Relaxed structures: Nb2Pd

In Nb2Pd, one Nb atom in 18 was replaced by Ti, Mo or W. All runs used one cell of 27 atoms, in which the atoms and the lattice relaxed.

Ti substituting for Nb in Nb2Pd (Fmmm), 1 in 18, relaxed in r2SCAN:
{"group": "Fmm2", "cell": {"a": 10.811, "b": 12.841, "c": 13.016}, "sites": [["Nb", "4a", 0, 0, 0.3291], ["Nb", "8c", 0, 0.165, 0.8312], ["Nb", "8c", 0, 0.1672, 0.5044], ["Nb", "8d", 0.1658, 0, 0.5042], ["Nb", "8d", 0.1685, 0, 0.8293], ["Nb", "16e", 0.1653, 0.1673, 0.329], ["Nb", "16e", 0.1686, 0.1669, 0.0038], ["Pd", "4a", 0, 0, 0.6673], ["Pd", "8c", 0, 0.1671, 0.1653], ["Pd", "8d", 0.1645, 0, 0.1643], ["Pd", "16e", 0.1669, 0.166, 0.6676], ["Ti", "4a", 0, 0, 0.0046]]}

Ti substituting for Nb in Nb2Pd (Fmmm), 1 in 18, relaxed in PBEsol:
{"group": "Fmm2", "cell": {"a": 10.756, "b": 12.704, "c": 12.91}, "sites": [["Nb", "4a", 0, 0, 0.3288], ["Nb", "8c", 0, 0.1651, 0.8308], ["Nb", "8c", 0, 0.1673, 0.5048], ["Nb", "8d", 0.1658, 0, 0.5045], ["Nb", "8d", 0.1684, 0, 0.829], ["Nb", "16e", 0.1653, 0.1673, 0.3286], ["Nb", "16e", 0.1684, 0.1668, 0.0041], ["Pd", "4a", 0, 0, 0.6673], ["Pd", "8c", 0, 0.1671, 0.1653], ["Pd", "8d", 0.1647, 0, 0.1645], ["Pd", "16e", 0.1669, 0.166, 0.6675], ["Ti", "4a", 0, 0, 0.0052]]}

Ti substituting for Nb in Nb2Pd (Fmmm), 1 in 18, relaxed in HSE06:
{"group": "Fmm2", "cell": {"a": 10.753, "b": 12.814, "c": 12.986}, "sites": [["Nb", "4a", 0, 0, 0.3298], ["Nb", "8c", 0, 0.165, 0.8319], ["Nb", "8c", 0, 0.1672, 0.5039], ["Nb", "8d", 0.1658, 0, 0.5036], ["Nb", "8d", 0.1688, 0, 0.8298], ["Nb", "16e", 0.1651, 0.1674, 0.3297], ["Nb", "16e", 0.1687, 0.1671, 0.0032], ["Pd", "4a", 0, 0, 0.6672], ["Pd", "8c", 0, 0.1674, 0.1654], ["Pd", "8d", 0.1641, 0, 0.164], ["Pd", "16e", 0.1671, 0.1658, 0.6677], ["Ti", "4a", 0, 0, 0.0034]]}

Ti substituting for Nb in Nb2Pd (Fmmm), 1 in 18, relaxed in HISS:
{"group": "Fmm2", "cell": {"a": 10.757, "b": 12.804, "c": 12.966}, "sites": [["Nb", "4a", 0, 0, 0.33], ["Nb", "8c", 0, 0.1649, 0.832], ["Nb", "8c", 0, 0.1672, 0.5039], ["Nb", "8d", 0.1657, 0, 0.5035], ["Nb", "8d", 0.1691, 0, 0.8299], ["Nb", "16e", 0.165, 0.1674, 0.3299], ["Nb", "16e", 0.1685, 0.1672, 0.0031], ["Pd", "4a", 0, 0, 0.6673], ["Pd", "8c", 0, 0.1676, 0.1656], ["Pd", "8d", 0.1636, 0, 0.1637], ["Pd", "16e", 0.1672, 0.1657, 0.6678], ["Ti", "4a", 0, 0, 0.0025]]}

Mo substituting for Nb in Nb2Pd (Fmmm), 1 in 18, relaxed in r2SCAN:
{"group": "Fmm2", "cell": {"a": 10.785, "b": 12.797, "c": 13.056}, "sites": [["Mo", "4a", 0, 0, 0.0014], ["Nb", "4a", 0, 0, 0.33], ["Nb", "8c", 0, 0.1672, 0.5045], ["Nb", "8c", 0, 0.1678, 0.8277], ["Nb", "8d", 0.164, 0, 0.8294], ["Nb", "8d", 0.1667, 0, 0.5046], ["Nb", "16e", 0.1623, 0.1637, 0.0045], ["Nb", "16e", 0.1677, 0.1664, 0.3302], ["Pd", "4a", 0, 0, 0.6663], ["Pd", "8c", 0, 0.1658, 0.1677], ["Pd", "8d", 0.1656, 0, 0.1666], ["Pd", "16e", 0.1673, 0.167, 0.6657]]}

Mo substituting for Nb in Nb2Pd (Fmmm), 1 in 18, relaxed in PBEsol:
{"group": "Fmm2", "cell": {"a": 10.743, "b": 12.655, "c": 12.946}, "sites": [["Mo", "4a", 0, 0, 0.0018], ["Nb", "4a", 0, 0, 0.3295], ["Nb", "8c", 0, 0.167, 0.5048], ["Nb", "8c", 0, 0.1675, 0.8275], ["Nb", "8d", 0.1645, 0, 0.829], ["Nb", "8d", 0.1666, 0, 0.505], ["Nb", "16e", 0.1626, 0.1639, 0.0049], ["Nb", "16e", 0.1676, 0.1664, 0.3297], ["Pd", "4a", 0, 0, 0.6664], ["Pd", "8c", 0, 0.1659, 0.1676], ["Pd", "8d", 0.1655, 0, 0.1664], ["Pd", "16e", 0.1673, 0.167, 0.6658]]}

Mo substituting for Nb in Nb2Pd (Fmmm), 1 in 18, relaxed in HSE06:
{"group": "Fmm2", "cell": {"a": 10.721, "b": 12.767, "c": 13.035}, "sites": [["Mo", "4a", 0, 0, 0.0008], ["Nb", "4a", 0, 0, 0.3307], ["Nb", "8c", 0, 0.1675, 0.5039], ["Nb", "8c", 0, 0.1682, 0.8279], ["Nb", "8d", 0.1633, 0, 0.8301], ["Nb", "8d", 0.1668, 0, 0.504], ["Nb", "16e", 0.1616, 0.1633, 0.0038], ["Nb", "16e", 0.1678, 0.1663, 0.331], ["Pd", "4a", 0, 0, 0.6661], ["Pd", "8c", 0, 0.166, 0.1679], ["Pd", "8d", 0.1654, 0, 0.1669], ["Pd", "16e", 0.1675, 0.1669, 0.6655]]}

Mo substituting for Nb in Nb2Pd (Fmmm), 1 in 18, relaxed in HISS:
{"group": "Fmm2", "cell": {"a": 10.705, "b": 12.768, "c": 13.026}, "sites": [["Mo", "4a", 0, 0, 0.0006], ["Nb", "4a", 0, 0, 0.331], ["Nb", "8c", 0, 0.1677, 0.5036], ["Nb", "8c", 0, 0.1685, 0.8278], ["Nb", "8d", 0.1627, 0, 0.8305], ["Nb", "8d", 0.167, 0, 0.5039], ["Nb", "16e", 0.1613, 0.1629, 0.0035], ["Nb", "16e", 0.1682, 0.1662, 0.3313], ["Pd", "4a", 0, 0, 0.666], ["Pd", "8c", 0, 0.1661, 0.1681], ["Pd", "8d", 0.1654, 0, 0.1671], ["Pd", "16e", 0.1676, 0.1669, 0.6653]]}

W substituting for Nb in Nb2Pd (Fmmm), 1 in 18, relaxed in r2SCAN:
{"group": "Fmm2", "cell": {"a": 10.785, "b": 12.803, "c": 13.055}, "sites": [["Nb", "4a", 0, 0, 0.33], ["Nb", "8c", 0, 0.1668, 0.5045], ["Nb", "8c", 0, 0.1672, 0.8282], ["Nb", "8d", 0.1643, 0, 0.8295], ["Nb", "8d", 0.1668, 0, 0.5045], ["Nb", "16e", 0.163, 0.1644, 0.0046], ["Nb", "16e", 0.1673, 0.1665, 0.33], ["Pd", "4a", 0, 0, 0.6662], ["Pd", "8c", 0, 0.166, 0.1674], ["Pd", "8d", 0.1648, 0, 0.1656], ["Pd", "16e", 0.1673, 0.1668, 0.6661], ["W", "4a", 0, 0, 0.0013]]}

W substituting for Nb in Nb2Pd (Fmmm), 1 in 18, relaxed in PBEsol:
{"group": "Fmm2", "cell": {"a": 10.743, "b": 12.663, "c": 12.947}, "sites": [["Nb", "4a", 0, 0, 0.3295], ["Nb", "8c", 0, 0.1667, 0.5048], ["Nb", "8c", 0, 0.167, 0.8281], ["Nb", "8d", 0.1647, 0, 0.8291], ["Nb", "8d", 0.1664, 0, 0.5049], ["Nb", "16e", 0.1634, 0.1647, 0.005], ["Nb", "16e", 0.1673, 0.1665, 0.3295], ["Pd", "4a", 0, 0, 0.6664], ["Pd", "8c", 0, 0.1661, 0.1672], ["Pd", "8d", 0.165, 0, 0.1656], ["Pd", "16e", 0.1672, 0.1668, 0.6662], ["W", "4a", 0, 0, 0.002]]}

W substituting for Nb in Nb2Pd (Fmmm), 1 in 18, relaxed in HSE06:
{"group": "Fmm2", "cell": {"a": 10.723, "b": 12.769, "c": 13.037}, "sites": [["Nb", "4a", 0, 0, 0.3307], ["Nb", "8c", 0, 0.167, 0.504], ["Nb", "8c", 0, 0.1675, 0.8285], ["Nb", "8d", 0.1639, 0, 0.8301], ["Nb", "8d", 0.1669, 0, 0.504], ["Nb", "16e", 0.1627, 0.1643, 0.004], ["Nb", "16e", 0.1674, 0.1664, 0.3308], ["Pd", "4a", 0, 0, 0.666], ["Pd", "8c", 0, 0.1662, 0.1675], ["Pd", "8d", 0.1647, 0, 0.1658], ["Pd", "16e", 0.1674, 0.1667, 0.666], ["W", "4a", 0, 0, 0.0007]]}

W substituting for Nb in Nb2Pd (Fmmm), 1 in 18, relaxed in HISS:
{"group": "Fmm2", "cell": {"a": 10.715, "b": 12.775, "c": 13.016}, "sites": [["Nb", "4a", 0, 0, 0.3309], ["Nb", "8c", 0, 0.1671, 0.5037], ["Nb", "8c", 0, 0.1676, 0.8287], ["Nb", "8d", 0.1635, 0, 0.8304], ["Nb", "8d", 0.1672, 0, 0.5037], ["Nb", "16e", 0.1625, 0.1642, 0.0038], ["Nb", "16e", 0.1676, 0.1664, 0.331], ["Pd", "4a", 0, 0, 0.6659], ["Pd", "8c", 0, 0.1659, 0.1675], ["Pd", "8d", 0.1649, 0, 0.1659], ["Pd", "16e", 0.1673, 0.1669, 0.6659], ["W", "4a", 0, 0, 0.0004]]}
